Computed properties of AgCuZnSnTe4 (Aem2)

AgCuZnSnTe4 was modelled from AgCuZnSnTe4 (I-4) by rearranging the Zn and Sn atoms into a pattern of space group Aem2.

How was it computed?
The geometry is from r2SCAN (VASP, 500 eV cutoff) under symmetry constraints. Single-point runs followed with the hybrid HSE06 (VASP). Values from PBEsol (VASP) and the machine-learned potential PET-OMAD-S follow a separate relaxation.

Computing times, on virtual CPUs of a shared Intel Xeon server
Method | k-points | One run
r2SCAN (VASP) | 4×4×4 | not given
r2SCAN (GPAW) | 4×4×4 | 17 min on 8 CPUs
PBEsol (VASP) | 4×4×4 | not given
HSE06 (VASP) | 4×4×4 | not given
PET-OMAD-S | n/a | under 1 s on 1 CPU
One run is the wall time to compute the 16-atom cell from scratch, at fixed geometry with those k-points, plus any analysis of its bands, orbitals and charges, which differs between methods. HSE06 (VASP) takes its exact exchange from every second k-point along each axis.

Spin-orbit coupling is left out of the properties listed below, though the crystal holds Te.

Where are the atoms?
The crystal is orthorhombic, Aem2 (No. 39), with a = 8.849 Å, b = 8.872 Å, c = 12.396 Å. Its sites are Cu 4c (0.243, 1/4, 0.2510); Zn 4a (0, 0, 0.4897); Sn 4b (1/2, 0, 0.0079); Ag 4c (0.238, 1/4, 0.7496); Te 8d (0.236, 0.014, 0.1316), 4c (0.015, 1/4, 0.3765), 4c (0.489, 1/4, 0.3621). Zn has 4 Te at 2.63 to 2.73 Å; Cu has 4 Te at 2.55 to 2.57 Å; Ag has 4 Te at 2.74 to 2.79 Å.

What is known of its stability?
At 0 K, PET-OMAD-S finds no imaginary vibration at the zone centre. In r2SCAN another ordering, of space group C2, lies 22 meV/atom lower.

What does the calculation predict?
Property | r2SCAN | HSE06 | PBEsol | PET-OMAD-S
Band gap (eV) | 0.00 | 0.21 | 0.00 | n/a
Formation energy (eV/atom) | −0.246 | n/a | −0.145 | −0.133
Volume per atom (Å³) | 30.41 | n/a | 29.60 | 29.72
Bulk modulus (GPa) | n/a | n/a | n/a | 47

It has no band gap in r2SCAN.